Crystal record: Hf4SnSe6Te4 (P3m1)

Hf4SnSe6Te4 was modelled from Hf4PtSe6Te4 (P3m1; itself made from HfSe2 by substitution) by replacing Pt by Sn.

How was it computed?
The geometry is from r2SCAN+rVV10 (VASP, 450 eV cutoff) under symmetry constraints. Single-point runs followed with the hybrid HSE06 (VASP) and LDA (GPAW). Values from rev-vdW-DF2 (VASP) follow a separate relaxation.

Computing times, on virtual CPUs of a shared Intel Xeon server
Method | k-points | One run
r2SCAN+rVV10 (VASP) | 10×10×1 | not given
rev-vdW-DF2 (VASP) | 10×10×1 | not given
LDA (GPAW) | 10×10×1 | 6.8 min on 2 CPUs
r2SCAN (VASP) | 10×10×1 | not given
OFR2 (VASP) | 10×10×1 | not given
HSE06 (VASP) | 10×10×1 | not given
One run is the wall time to compute the 15-atom cell from scratch, at fixed geometry with those k-points, plus any analysis of its bands, orbitals and charges, which differs between methods. HSE06 (VASP) takes its exact exchange from every second k-point along each axis.

HSE06 tends to make a metal's bands too wide and its moments too large, so a GGA is often nearer to measurement. The density of states is a broadened average over interpolated bands, and can be 20% or more from the value at the Fermi level itself.

What does the calculation predict?
Formation energy (eV/atom): r2SCAN+rVV10 gives −1.109, rev-vdW-DF2 gives −0.945
Volume per atom (Å³): r2SCAN+rVV10 gives 27.83, rev-vdW-DF2 gives 27.34
Density of states within 0.4 eV of E_F (states/eV per atom): r2SCAN+rVV10 gives 0.15, HSE06 gives 0.08, rev-vdW-DF2 gives 0.27, LDA gives 0.24

It has no band gap in r2SCAN+rVV10, and the states at the Fermi level are mainly Te p and Hf d. It has none in HSE06 either.

Where are the atoms?
The crystal is trigonal (P3m1). Its primitive cell in extended XYZ format, in Å:
15
Lattice="3.8574 0 0 -1.9287 3.3406 0 0 0 32.3925" pbc="T T T"
Se 1.929 1.114 4.599
Se 0 2.227 1.511
Se 1.929 1.114 17.836
Se 0 2.227 14.743
Se 1.929 1.114 24.354
Se 1.929 1.114 30.885
Te 1.929 1.114 11.448
Te 0 2.227 8.022
Te 0 2.227 21.128
Te 0 2.227 27.649
Hf 0 0 0.005
Hf 0 0 13.279
Hf 0 0 19.297
Hf 0 0 25.819
Sn 0 0 6.171